Relaxed structures: Ni3Si

Biaxial strain was applied to Ni3Si in the (110) plane. Positive strain is tensile. The atoms and the rest of the lattice relaxed, so that the only stress is the imposed one.

Ni3Si (Pm-3m), relaxed in MS-PBEl (VASP):
{"group": "Pm-3m", "cell": {"a": 3.463}, "sites": [["Ni", "3c", 0, 0.5, 0.5], ["Si", "1a", 0, 0, 0]]}

Ni3Si (Pm-3m), relaxed in MS2 (VASP):
{"group": "Pm-3m", "cell": {"a": 3.45}, "sites": [["Ni", "3c", 0, 0.5, 0.5], ["Si", "1a", 0, 0, 0]]}

Ni3Si (Pm-3m), relaxed in AM05 (SIESTA):
{"group": "Pm-3m", "cell": {"a": 3.462}, "sites": [["Ni", "3c", 0, 0.5, 0.5], ["Si", "1a", 0, 0, 0]]}

Ni3Si (Pm-3m), -2% biaxial strain in the (110) plane, relaxed in r2SCAN (our DFT code):
{"group": "Cmmm", "cell": {"a": 4.802, "b": 4.981, "c": 3.395}, "sites": [["Ni", "2b", 0, 0.5, 0], ["Ni", "4f", 0.25, 0.25, 0.5], ["Si", "2a", 0, 0, 0]]}

Ni3Si (Pm-3m), -2% biaxial strain in the (110) plane, relaxed in PBEsol (our DFT code):
{"group": "Cmmm", "cell": {"a": 4.797, "b": 4.976, "c": 3.392}, "sites": [["Ni", "2b", 0, 0.5, 0], ["Ni", "4f", 0.25, 0.25, 0.5], ["Si", "2a", 0, 0, 0]]}

Ni3Si (Pm-3m), -2% biaxial strain in the (110) plane, relaxed in LDA (VASP):
{"group": "Cmmm", "cell": {"a": 4.758, "b": 4.939, "c": 3.365}, "sites": [["Ni", "2b", 0, 0.5, 0], ["Ni", "4f", 0.25, 0.25, 0.5], ["Si", "2a", 0, 0, 0]]}

Ni3Si (Pm-3m), -2% biaxial strain in the (110) plane, relaxed in MS-PBEl (VASP):
{"group": "Cmmm", "cell": {"a": 4.799, "b": 4.981, "c": 3.393}, "sites": [["Ni", "2b", 0, 0.5, 0], ["Ni", "4f", 0.25, 0.25, 0.5], ["Si", "2a", 0, 0, 0]]}

Ni3Si (Pm-3m), -2% biaxial strain in the (110) plane, relaxed in MS2 (VASP):
{"group": "Cmmm", "cell": {"a": 4.781, "b": 4.966, "c": 3.381}, "sites": [["Ni", "2b", 0, 0.5, 0], ["Ni", "4f", 0.25, 0.25, 0.5], ["Si", "2a", 0, 0, 0]]}

Ni3Si (Pm-3m), -2% biaxial strain in the (110) plane, relaxed in HSE06 (our DFT code):
{"group": "Cmmm", "cell": {"a": 4.797, "b": 4.98, "c": 3.392}, "sites": [["Ni", "2b", 0, 0.5, 0], ["Ni", "4f", 0.25, 0.25, 0.5], ["Si", "2a", 0, 0, 0]]}

Ni3Si (Pm-3m), -2% biaxial strain in the (110) plane, relaxed in AM05 (SIESTA):
{"group": "Cmmm", "cell": {"a": 4.798, "b": 4.966, "c": 3.393}, "sites": [["Ni", "2b", 0, 0.5, 0], ["Ni", "4f", 0.25, 0.25, 0.5], ["Si", "2a", 0, 0, 0]]}

Ni3Si (Pm-3m), -1% biaxial strain in the (110) plane, relaxed in r2SCAN (our DFT code):
{"group": "Cmmm", "cell": {"a": 4.851, "b": 4.937, "c": 3.43}, "sites": [["Ni", "2b", 0, 0.5, 0], ["Ni", "4f", 0.25, 0.25, 0.5], ["Si", "2a", 0, 0, 0]]}

Ni3Si (Pm-3m), -1% biaxial strain in the (110) plane, relaxed in PBEsol (our DFT code):
{"group": "Cmmm", "cell": {"a": 4.846, "b": 4.933, "c": 3.426}, "sites": [["Ni", "2b", 0, 0.5, 0], ["Ni", "4f", 0.25, 0.25, 0.5], ["Si", "2a", 0, 0, 0]]}

Ni3Si (Pm-3m), -1% biaxial strain in the (110) plane, relaxed in LDA (VASP):
{"group": "Cmmm", "cell": {"a": 4.807, "b": 4.894, "c": 3.399}, "sites": [["Ni", "2b", 0, 0.5, 0], ["Ni", "4f", 0.25, 0.25, 0.5], ["Si", "2a", 0, 0, 0]]}

Ni3Si (Pm-3m), -1% biaxial strain in the (110) plane, relaxed in MS-PBEl (VASP):
{"group": "Cmmm", "cell": {"a": 4.848, "b": 4.935, "c": 3.428}, "sites": [["Ni", "2b", 0, 0.5, 0], ["Ni", "4f", 0.25, 0.25, 0.5], ["Si", "2a", 0, 0, 0]]}

Ni3Si (Pm-3m), -1% biaxial strain in the (110) plane, relaxed in MS2 (VASP):
{"group": "Cmmm", "cell": {"a": 4.83, "b": 4.918, "c": 3.415}, "sites": [["Ni", "2b", 0, 0.5, 0], ["Ni", "4f", 0.25, 0.25, 0.5], ["Si", "2a", 0, 0, 0]]}

Ni3Si (Pm-3m), -1% biaxial strain in the (110) plane, relaxed in HSE06 (our DFT code):
{"group": "Cmmm", "cell": {"a": 4.846, "b": 4.934, "c": 3.427}, "sites": [["Ni", "2b", 0, 0.5, 0], ["Ni", "4f", 0.25, 0.25, 0.5], ["Si", "2a", 0, 0, 0]]}

Ni3Si (Pm-3m), -1% biaxial strain in the (110) plane, relaxed in AM05 (SIESTA):
{"group": "Cmmm", "cell": {"a": 4.847, "b": 4.929, "c": 3.427}, "sites": [["Ni", "2b", 0, 0.5, 0], ["Ni", "4f", 0.25, 0.25, 0.5], ["Si", "2a", 0, 0, 0]]}

Ni3Si (Pm-3m), +1% biaxial strain in the (110) plane, relaxed in r2SCAN (our DFT code):
{"group": "Cmmm", "cell": {"a": 4.866, "b": 4.949, "c": 3.499}, "sites": [["Ni", "2b", 0, 0.5, 0], ["Ni", "4f", 0.25, 0.25, 0.5], ["Si", "2a", 0, 0, 0]]}

Ni3Si (Pm-3m), +1% biaxial strain in the (110) plane, relaxed in PBEsol (our DFT code):
{"group": "Cmmm", "cell": {"a": 4.861, "b": 4.944, "c": 3.496}, "sites": [["Ni", "2b", 0, 0.5, 0], ["Ni", "4f", 0.25, 0.25, 0.5], ["Si", "2a", 0, 0, 0]]}

Ni3Si (Pm-3m), +1% biaxial strain in the (110) plane, relaxed in LDA (VASP):
{"group": "Cmmm", "cell": {"a": 4.821, "b": 4.904, "c": 3.468}, "sites": [["Ni", "2b", 0, 0.5, 0], ["Ni", "4f", 0.25, 0.25, 0.5], ["Si", "2a", 0, 0, 0]]}

Ni3Si (Pm-3m), +1% biaxial strain in the (110) plane, relaxed in MS-PBEl (VASP):
{"group": "Cmmm", "cell": {"a": 4.864, "b": 4.946, "c": 3.497}, "sites": [["Ni", "2b", 0, 0.5, 0], ["Ni", "4f", 0.25, 0.25, 0.5], ["Si", "2a", 0, 0, 0]]}

Ni3Si (Pm-3m), +1% biaxial strain in the (110) plane, relaxed in MS2 (VASP):
{"group": "Cmmm", "cell": {"a": 4.845, "b": 4.928, "c": 3.484}, "sites": [["Ni", "2b", 0, 0.5, 0], ["Ni", "4f", 0.25, 0.25, 0.5], ["Si", "2a", 0, 0, 0]]}

Ni3Si (Pm-3m), +1% biaxial strain in the (110) plane, relaxed in HSE06 (our DFT code):
{"group": "Cmmm", "cell": {"a": 4.86, "b": 4.944, "c": 3.496}, "sites": [["Ni", "2b", 0, 0.5, 0], ["Ni", "4f", 0.25, 0.25, 0.5], ["Si", "2a", 0, 0, 0]]}

Ni3Si (Pm-3m), +1% biaxial strain in the (110) plane, relaxed in AM05 (SIESTA):
{"group": "Cmmm", "cell": {"a": 4.859, "b": 4.945, "c": 3.497}, "sites": [["Ni", "2b", 0, 0.5, 0], ["Ni", "4f", 0.25, 0.25, 0.5], ["Si", "2a", 0, 0, 0]]}

Ni3Si (Pm-3m), +2% biaxial strain in the (110) plane, relaxed in r2SCAN (our DFT code):
{"group": "Cmmm", "cell": {"a": 4.837, "b": 4.998, "c": 3.534}, "sites": [["Ni", "2b", 0, 0.5, 0], ["Ni", "4f", 0.25, 0.25, 0.5], ["Si", "2a", 0, 0, 0]]}

Ni3Si (Pm-3m), +2% biaxial strain in the (110) plane, relaxed in PBEsol (our DFT code):
{"group": "Cmmm", "cell": {"a": 4.831, "b": 4.993, "c": 3.53}, "sites": [["Ni", "2b", 0, 0.5, 0], ["Ni", "4f", 0.25, 0.25, 0.5], ["Si", "2a", 0, 0, 0]]}

Ni3Si (Pm-3m), +2% biaxial strain in the (110) plane, relaxed in LDA (VASP):
{"group": "Cmmm", "cell": {"a": 4.79, "b": 4.952, "c": 3.502}, "sites": [["Ni", "2b", 0, 0.5, 0], ["Ni", "4f", 0.25, 0.25, 0.5], ["Si", "2a", 0, 0, 0]]}

Ni3Si (Pm-3m), +2% biaxial strain in the (110) plane, relaxed in MS-PBEl (VASP):
{"group": "Cmmm", "cell": {"a": 4.836, "b": 4.995, "c": 3.532}, "sites": [["Ni", "2b", 0, 0.5, 0], ["Ni", "4f", 0.25, 0.25, 0.5], ["Si", "2a", 0, 0, 0]]}

Ni3Si (Pm-3m), +2% biaxial strain in the (110) plane, relaxed in MS2 (VASP):
{"group": "Cmmm", "cell": {"a": 4.817, "b": 4.976, "c": 3.519}, "sites": [["Ni", "2b", 0, 0.5, 0], ["Ni", "4f", 0.25, 0.25, 0.5], ["Si", "2a", 0, 0, 0]]}

Ni3Si (Pm-3m), +2% biaxial strain in the (110) plane, relaxed in HSE06 (our DFT code):
{"group": "Cmmm", "cell": {"a": 4.829, "b": 4.993, "c": 3.53}, "sites": [["Ni", "2b", 0, 0.5, 0], ["Ni", "4f", 0.25, 0.25, 0.5], ["Si", "2a", 0, 0, 0]]}

Ni3Si (Pm-3m), +2% biaxial strain in the (110) plane, relaxed in AM05 (SIESTA):
{"group": "Cmmm", "cell": {"a": 4.828, "b": 4.994, "c": 3.531}, "sites": [["Ni", "2b", 0, 0.5, 0], ["Ni", "4f", 0.25, 0.25, 0.5], ["Si", "2a", 0, 0, 0]]}

Ni3Si (Pm-3m), +2% biaxial strain in the (110) plane, other dimensions held, relaxed in r2SCAN (our DFT code):
{"group": "Cmmm", "cell": {"a": 4.9, "b": 4.998, "c": 3.534}, "sites": [["Ni", "2b", 0, 0.5, 0], ["Ni", "4f", 0.25, 0.25, 0.5], ["Si", "2a", 0, 0, 0]]}

Ni3Si (Pm-3m), +2% biaxial strain in the (110) plane, other dimensions held, relaxed in PBEsol (our DFT code):
{"group": "Cmmm", "cell": {"a": 4.895, "b": 4.993, "c": 3.53}, "sites": [["Ni", "2b", 0, 0.5, 0], ["Ni", "4f", 0.25, 0.25, 0.5], ["Si", "2a", 0, 0, 0]]}

Ni3Si (Pm-3m), +2% biaxial strain in the (110) plane, other dimensions held, relaxed in LDA (VASP):
{"group": "Cmmm", "cell": {"a": 4.855, "b": 4.952, "c": 3.502}, "sites": [["Ni", "2b", 0, 0.5, 0], ["Ni", "4f", 0.25, 0.25, 0.5], ["Si", "2a", 0, 0, 0]]}

Ni3Si (Pm-3m), +2% biaxial strain in the (110) plane, other dimensions held, relaxed in MS-PBEl (VASP):
{"group": "Cmmm", "cell": {"a": 4.897, "b": 4.995, "c": 3.532}, "sites": [["Ni", "2b", 0, 0.5, 0], ["Ni", "4f", 0.25, 0.25, 0.5], ["Si", "2a", 0, 0, 0]]}

Ni3Si (Pm-3m), +2% biaxial strain in the (110) plane, other dimensions held, relaxed in MS2 (VASP):
{"group": "Cmmm", "cell": {"a": 4.879, "b": 4.976, "c": 3.519}, "sites": [["Ni", "2b", 0, 0.5, 0], ["Ni", "4f", 0.25, 0.25, 0.5], ["Si", "2a", 0, 0, 0]]}

Ni3Si (Pm-3m), +2% biaxial strain in the (110) plane, other dimensions held, relaxed in HSE06 (our DFT code):
{"group": "Cmmm", "cell": {"a": 4.895, "b": 4.993, "c": 3.53}, "sites": [["Ni", "2b", 0, 0.5, 0], ["Ni", "4f", 0.25, 0.25, 0.5], ["Si", "2a", 0, 0, 0]]}

Ni3Si (Pm-3m), +2% biaxial strain in the (110) plane, other dimensions held, relaxed in AM05 (SIESTA):
{"group": "Cmmm", "cell": {"a": 4.896, "b": 4.994, "c": 3.531}, "sites": [["Ni", "2b", 0, 0.5, 0], ["Ni", "4f", 0.25, 0.25, 0.5], ["Si", "2a", 0, 0, 0]]}
